Monoclinic Pb3SeSTe from first principles

Pb3SeSTe was modelled from Pb3S2Te (Immm) by replacing 50% of the S by Se in an ordered pattern.

Structure relaxed by HSE06 in the program VASP. Also run on that structure: rSCAN (VASP). Relaxed separately: r2SCAN (VASP) and the machine-learned potential PET-OMAD-S.

Computing times, on virtual CPUs of a shared AMD EPYC server
Method | k-points | One run
HSE06 (VASP) | 2×2×2 | 5.2 min on 12 CPUs
r2SCAN (VASP) | 4×4×3 | 3.5 min on 6 CPUs
rSCAN (VASP) | 4×4×3 | 7 min on 1 CPU
rMS-RPBEl (VASP) | 4×4×3 | 6 min on 2 CPUs
HSE12s (VASP) | 2×2×2 | 6.4 min on 8 CPUs
PET-OMAD-S | n/a | under 1 s on 1 CPU
One run is the wall time to compute the 12-atom cell from scratch, at fixed geometry with those k-points, plus any analysis of its bands, orbitals and charges, which differs between methods. Semilocal runs correct the energies, forces and stresses of HSE06 (VASP) for a coarse k-mesh, and a single run's time leaves them out.

Spin-orbit coupling is left out of the properties listed below, though the crystal holds Pb and Te. The formation energy's elemental references include the S8 molecule. The HSE06 k-mesh is coarse, which can put its gap about 0.05 eV off.

Monoclinic, C2/c (No. 15), with a = 7.640 Å, b = 13.200 Å, c = 7.640 Å, β = 110.0°
Se 4e (0, 0.4144, 1/4)
S 4e (0, 0.0871, 1/4)
Te 4e (0, 0.7470, 1/4)
Pb 4d (1/4, 3/4, 0), 8f (0.240, 0.0705, 0.002)

Method | Band gap (eV) | Formation energy (eV/atom) | Volume per atom (Å³)
HSE06 | 0.76 | −0.512 | 30.17
r2SCAN | 0.61 | −0.589 | 30.36
PET-OMAD-S | n/a | −0.458 | 29.23
rSCAN | 0.59 | n/a | n/a

In HSE06 the valence edge is mainly Te p and Pb s; the conduction edge is mainly Pb p. PBEsol in the program Quantum ESPRESSO disagrees on the band gap, giving 0.13 eV. LDA in the program VASP disagrees on the band gap, giving 0.20 eV.

At 0 K, PET-OMAD-S finds it unstable against strain.